Relaxed structures: MgTiO3

Hydrostatic pressure was applied to MgTiO3. The atoms and the lattice relaxed at each pressure.

MgTiO3 (P4mm), unstable to distortion according to a learned potential, relaxed in LDA (ABINIT):
{"group": "P4mm", "cell": {"a": 3.657, "c": 4.368}, "sites": [["Mg", "1b", 0.5, 0.5, 0.776], ["O", "1a", 0, 0, 0.5071], ["O", "2c", 0, 0.5, 0.9815], ["Ti", "1a", 0, 0, 0.114]]}

MgTiO3 (P4mm), at 5 GPa, relaxed in LDA (ABINIT):
{"group": "P4mm", "cell": {"a": 3.648, "c": 4.151}, "sites": [["Mg", "1b", 0.5, 0.5, 0.7621], ["O", "1a", 0, 0, 0.5236], ["O", "2c", 0, 0.5, 0.9831], ["Ti", "1a", 0, 0, 0.1082]]}

MgTiO3 (P4mm), at 10 GPa, relaxed in LDA (ABINIT):
{"group": "P4mm", "cell": {"a": 3.632, "c": 4.032}, "sites": [["Mg", "1b", 0.5, 0.5, 0.7518], ["O", "1a", 0, 0, 0.5335], ["O", "2c", 0, 0.5, 0.9847], ["Ti", "1a", 0, 0, 0.1053]]}

MgTiO3 (P4mm), at 15 GPa, relaxed in LDA (ABINIT):
{"group": "P4mm", "cell": {"a": 3.609, "c": 3.966}, "sites": [["Mg", "1b", 0.5, 0.5, 0.7434], ["O", "1a", 0, 0, 0.5402], ["O", "2c", 0, 0.5, 0.9858], ["Ti", "1a", 0, 0, 0.1049]]}
